Relaxed structures: HfZrO4

Films of HfZrO4 with (100) faces were cut to different thicknesses. Each has the bulk's composition, and bare surfaces. Indices refer to the conventional cell of the ordered crystal (Pmmn). On the tetragonal axes of the simpler crystal in which Zr and Hf aren't told apart, (100) is of the type {100}. The in-plane lattice was held at the bulk's, and all atoms relaxed.

The (100) surface of HfZrO4 (Pmmn), 3.5 Å film, relaxed in LDA (VASP):
12
Lattice="10.1892 0 0 0 3.545 0 0 0 14.766" pbc="T T F"
O 5.014 0 6.44
O 7.741 0 6.444
O 2.615 0 6.453
O 10.101 0 6.458
Zr 3.815 1.772 6.887
Hf 8.921 1.772 6.89
Hf 1.268 0 7.876
Zr 6.374 0 7.879
O 0.088 1.772 8.308
O 2.448 1.772 8.322
O 5.175 1.772 8.326
O 7.574 1.772 8.313

The (100) surface of HfZrO4 (Pmmn), 5.3 Å film, relaxed in LDA (VASP):
18
Lattice="10.1892 0 0 0 3.545 0 0 0 16.532" pbc="T T F"
O 4.916 0 6.435
O 2.468 0 6.54
O 7.589 0 6.534
O 10.01 0 6.476
Zr 3.796 1.772 6.649
Hf 8.91 1.772 6.676
Hf 1.3 0 8.266
Zr 6.398 0 8.266
O 0.031 1.772 8.266
O 2.544 1.772 8.266
O 5.118 1.772 8.266
O 7.685 1.772 8.266
Zr 3.796 1.772 9.883
Hf 8.91 1.772 9.857
O 2.468 0 9.992
O 7.589 0 9.998
O 4.916 0 10.097
O 10.01 0 10.056

The (100) surface of HfZrO4 (Pmmn), 7.1 Å film, relaxed in LDA (VASP):
24
Lattice="10.1892 0 0 0 3.545 0 0 0 18.298" pbc="T T F"
O 5.457 0 6.314
O 0.357 0 6.367
O 3.054 0 6.4
O 8.181 0 6.397
Zr 4.31 1.772 6.717
Hf 9.425 1.772 6.754
Hf 1.724 0 7.871
Zr 6.818 0 7.852
O 5.701 1.772 8.142
O 0.624 1.772 8.151
O 3.053 1.772 8.293
O 8.173 1.772 8.3
O 2.016 0 9.998
O 7.136 0 10.005
O 9.565 0 10.147
O 4.488 0 10.156
Zr 3.371 1.772 10.446
Hf 8.465 1.772 10.427
Hf 0.764 0 11.544
Zr 5.879 0 11.581
O 2.008 1.772 11.901
O 7.135 1.772 11.898
O 9.832 1.772 11.931
O 4.732 1.772 11.984
